Relaxed structures: Mn2P

In Mn2P, the spins of the Mn atoms were started parallel, alternating in sign from one plane of Mn to the next, or absent. The atoms, the lattice and the sizes of the moments relaxed in each state.

Mn2P (P-62m), spins ferromagnetic, relaxed in PBE (Quantum ESPRESSO):
{"group": "P-62m", "cell": {"a": 6.077, "c": 3.261}, "sites": [["Mn", "3f", 0, 0.2562, 0], ["Mn", "3g", 0, 0.5999, 0.5], ["P", "1b", 0, 0, 0.5], ["P", "2c", "1/3", "2/3", 0]]}

Mn2P (P-62m), spins ferromagnetic, relaxed in AM05 (VASP):
{"group": "P-62m", "cell": {"a": 5.999, "c": 3.202}, "sites": [["Mn", "3f", 0, 0.2562, 0], ["Mn", "3g", 0, 0.5995, 0.5], ["P", "1b", 0, 0, 0.5], ["P", "2c", "1/3", "2/3", 0]]}

Mn2P (P-62m), no spin, relaxed in PBE (Quantum ESPRESSO):
{"group": "P-62m", "cell": {"a": 5.658, "c": 3.573}, "sites": [["Mn", "3f", 0, 0.2529, 0], ["Mn", "3g", 0, 0.5873, 0.5], ["P", "1b", 0, 0, 0.5], ["P", "2c", "1/3", "2/3", 0]]}

Mn2P (P-62m), no spin, relaxed in AM05 (VASP):
{"group": "P-62m", "cell": {"a": 5.589, "c": 3.529}, "sites": [["Mn", "3f", 0, 0.2518, 0], ["Mn", "3g", 0, 0.5856, 0.5], ["P", "1b", 0, 0, 0.5], ["P", "2c", "1/3", "2/3", 0]]}
